Relaxed structures: MoWS4

In MoWS4, one Mo atom in 4 was replaced by V, Cr or Sb. All runs used one cell of 24 atoms, in which the atoms and the lattice relaxed.

V substituting for Mo in MoWS4 (P-6m2), 1 in 4, relaxed in PBE+D3(BJ) (GPAW):
{"group": "P-6m2", "cell": {"a": 6.314, "c": 11.925}, "sites": [["Mo", "3j", 0.0002, 0.5001, 0], ["S", "2g", 0, 0, 0.3682], ["S", "2h", "1/3", "2/3", 0.1302], ["S", "6n", 0.327, 0.1635, 0.1276], ["S", "6n", 0.5001, 0.0002, 0.3681], ["V", "1a", 0, 0, 0], ["W", "1d", "1/3", "2/3", 0.5], ["W", "3k", 0.3333, 0.1667, 0.5]]}

Cr substituting for Mo in MoWS4 (P-6m2), 1 in 4, relaxed in PBE+D3(BJ) (GPAW) (doubtful):
{"group": "P-6m2", "cell": {"a": 6.274, "c": 12.072}, "sites": [["Cr", "1a", 0, 0, 0], ["Mo", "3j", 0.0013, 0.5007, 0], ["S", "2g", 0, 0, 0.3691], ["S", "2h", "1/3", "2/3", 0.1306], ["S", "6n", 0.3224, 0.1612, 0.1261], ["S", "6n", 0.5001, 0.0002, 0.3689], ["W", "1d", "1/3", "2/3", 0.5], ["W", "3k", 0.3333, 0.1667, 0.5]]}

Sb substituting for Mo in MoWS4 (P-6m2), 1 in 4, spin-polarized, relaxed in PBE+D3(BJ) (GPAW):
{"group": "P-6m2", "cell": {"a": 6.461, "c": 11.947}, "sites": [["Mo", "3j", 0.5018, 0.0036, 0], ["S", "2g", 0, 0, 0.3704], ["S", "2h", "1/3", "2/3", 0.1272], ["S", "6n", 0.3516, 0.1758, 0.132], ["S", "6n", 0.5, 0, 0.3704], ["Sb", "1a", 0, 0, 0], ["W", "1d", "1/3", "2/3", 0.5], ["W", "3k", 0.3334, 0.1667, 0.5]]}
